Relaxed structures: LiCoO2

Biaxial strain was applied to LiCoO2 in the (0001) plane. Positive strain is tensile. The atoms and the rest of the lattice relaxed, so that the only stress is the imposed one.

LiCoO2 (R-3m), +1% biaxial strain in the (0001) plane, relaxed in PBE (VASP):
{"group": "R-3m", "cell": {"a": 2.876, "c": 13.923}, "sites": [["Co", "3b", 0, 0, 0.5], ["Li", "3a", 0, 0, 0], ["O", "6c", 0, 0, 0.2388]]}

LiCoO2 (R-3m), +2% biaxial strain in the (0001) plane, relaxed in PBE (VASP):
{"group": "R-3m", "cell": {"a": 2.905, "c": 13.842}, "sites": [["Co", "3b", 0, 0, 0.5], ["Li", "3a", 0, 0, 0], ["O", "6c", 0, 0, 0.2385]]}

LiCoO2 (R-3m), +3% biaxial strain in the (0001) plane, relaxed in PBE (VASP):
{"group": "R-3m", "cell": {"a": 2.933, "c": 13.762}, "sites": [["Co", "3b", 0, 0, 0.5], ["Li", "3a", 0, 0, 0], ["O", "6c", 0, 0, 0.2381]]}

LiCoO2 (R-3m), +3% biaxial strain in the (0001) plane, other dimensions held, relaxed in PBE (VASP):
{"group": "R-3m", "cell": {"a": 2.933, "c": 14.006}, "sites": [["Co", "3b", 0, 0, 0.5], ["Li", "3a", 0, 0, 0], ["O", "6c", 0, 0, 0.2374]]}
